Relaxed structures: ZnSiP2

In ZnSiP2, one Si atom in 8 was replaced by Pb or Bi. All runs used one cell of 32 atoms, in which the atoms and the lattice relaxed.

Pb substituting for Si in ZnSiP2 (I-42d), 1 in 8, relaxed in r2SCAN (VASP):
{"group": "I-4", "cell": {"a": 7.66, "c": 21.194}, "sites": [["P", "8g", 0.0079, 0.2523, 0.8084], ["P", "8g", 0.009, 0.7597, 0.0624], ["P", "8g", 0.0091, 0.7333, 0.5713], ["P", "8g", 0.0106, 0.2627, 0.3136], ["Pb", "2b", 0, 0, 0.5], ["Si", "2a", 0, 0, 0], ["Si", "2c", 0, 0.5, 0.25], ["Si", "2d", 0, 0.5, 0.75], ["Si", "8g", 0.243, 0.2447, 0.8725], ["Zn", "4e", 0, 0, 0.2553], ["Zn", "4f", 0, 0.5, 0.0003], ["Zn", "8g", 0.2444, 0.246, 0.1278]]}

Pb substituting for Si in ZnSiP2 (I-42d), 1 in 8, relaxed in PBEsol (VASP):
{"group": "I-4", "cell": {"a": 7.636, "c": 21.156}, "sites": [["P", "8g", 0.007, 0.2509, 0.8083], ["P", "8g", 0.0074, 0.7318, 0.5712], ["P", "8g", 0.0078, 0.7586, 0.0625], ["P", "8g", 0.0093, 0.2617, 0.3138], ["Pb", "2b", 0, 0, 0.5], ["Si", "2a", 0, 0, 0], ["Si", "2c", 0, 0.5, 0.25], ["Si", "2d", 0, 0.5, 0.75], ["Si", "8g", 0.243, 0.2448, 0.8726], ["Zn", "4e", 0, 0, 0.2556], ["Zn", "4f", 0, 0.5, 0.0007], ["Zn", "8g", 0.2438, 0.2457, 0.1279]]}

Bi substituting for Si in ZnSiP2 (I-42d), 1 in 8, spin-polarized, relaxed in r2SCAN (VASP):
{"group": "I-4", "cell": {"a": 7.664, "c": 21.285}, "sites": [["Bi", "2b", 0, 0, 0.5], ["P", "8g", 0.0068, 0.2499, 0.807], ["P", "8g", 0.0091, 0.7611, 0.0629], ["P", "8g", 0.0093, 0.7229, 0.5729], ["P", "8g", 0.0116, 0.2638, 0.3143], ["Si", "2a", 0, 0, 0], ["Si", "2c", 0, 0.5, 0.25], ["Si", "2d", 0, 0.5, 0.75], ["Si", "8g", 0.2395, 0.2441, 0.8719], ["Zn", "4e", 0, 0, 0.2574], ["Zn", "4f", 0, 0.5, 0.0025], ["Zn", "8g", 0.2434, 0.2449, 0.1284]]}

Bi substituting for Si in ZnSiP2 (I-42d), 1 in 8, spin-polarized, relaxed in PBEsol (VASP):
{"group": "I-4", "cell": {"a": 7.635, "c": 21.248}, "sites": [["Bi", "2b", 0, 0, 0.5], ["P", "8g", 0.0058, 0.2487, 0.807], ["P", "8g", 0.0074, 0.7208, 0.5727], ["P", "8g", 0.0078, 0.7601, 0.063], ["P", "8g", 0.0104, 0.2627, 0.3145], ["Si", "2a", 0, 0, 0], ["Si", "2c", 0, 0.5, 0.25], ["Si", "2d", 0, 0.5, 0.75], ["Si", "8g", 0.2395, 0.2444, 0.872], ["Zn", "4e", 0, 0, 0.2575], ["Zn", "4f", 0, 0.5, 0.0032], ["Zn", "8g", 0.2432, 0.2448, 0.1285]]}
